Relaxed structures: NbCo3Ni3Al

One point defect at a time was put into NbCo3Ni3Al: Ni-on-Al antisite; Co vacancy (site 2 of 2). The perfect cell has 32 atoms. Its lattice was held, and the atoms relaxed.

NbCo3Ni3Al (Amm2), spin-polarized, relaxed in PBEsol:
{"group": "Amm2", "cell": {"a": 4.095, "b": 5.04, "c": 8.813}, "sites": [["Al", "2a", 0, 0, 0.3276], ["Co", "2a", 0, 0, 0.8431], ["Co", "4e", 0.5, 0.2473, 0.4188], ["Nb", "2b", 0.5, 0, 0.6736], ["Ni", "2b", 0.5, 0, 0.1602], ["Ni", "4d", 0, 0.2439, 0.0789]]}

A neutral Ni-on-Al antisite in NbCo3Ni3Al (Amm2), 32-atom cell, spin-polarized, relaxed in PBEsol:
{"group": "Cmm2", "cell": {"a": 8.19, "b": 10.081, "c": 8.813}, "sites": [["Al", "2b", 0, 0.5, 0.3299], ["Al", "4e", 0, 0.2498, 0.8283], ["Co", "2a", 0, 0, 0.844], ["Co", "2b", 0, 0.5, 0.8422], ["Co", "4e", 0, 0.2476, 0.3423], ["Co", "8f", 0.2457, 0.1227, 0.4169], ["Co", "8f", 0.2499, 0.1254, 0.9187], ["Nb", "4c", 0.25, 0.25, 0.1713], ["Nb", "4d", 0.25, 0, 0.673], ["Ni", "2a", 0, 0, 0.3304], ["Ni", "4c", 0.25, 0.25, 0.6596], ["Ni", "4d", 0.2479, 0, 0.1651], ["Ni", "4e", 0, 0.121, 0.0815], ["Ni", "4e", 0, 0.1277, 0.5776], ["Ni", "4e", 0, 0.3714, 0.5771], ["Ni", "4e", 0, 0.3788, 0.0798]]}

A neutral Co vacancy (site 2 of 2) in NbCo3Ni3Al (Amm2), 32-atom cell, spin-polarized, relaxed in PBEsol:
{"group": "Cmm2", "cell": {"a": 8.19, "b": 10.081, "c": 8.813}, "sites": [["Al", "2a", 0, 0, 0.3241], ["Al", "2b", 0, 0.5, 0.3267], ["Al", "4e", 0, 0.2424, 0.8255], ["Co", "2b", 0, 0.5, 0.8411], ["Co", "4e", 0, 0.2523, 0.3422], ["Co", "8f", 0.2451, 0.3726, 0.9193], ["Co", "8f", 0.25, 0.122, 0.4208], ["Nb", "4c", 0.25, 0.25, 0.1751], ["Nb", "4d", 0.2399, 0, 0.6832], ["Ni", "4c", 0.25, 0.25, 0.6614], ["Ni", "4d", 0.2479, 0, 0.1584], ["Ni", "4e", 0, 0.1203, 0.0713], ["Ni", "4e", 0, 0.1306, 0.5739], ["Ni", "4e", 0, 0.3759, 0.5817], ["Ni", "4e", 0, 0.3781, 0.0796]]}
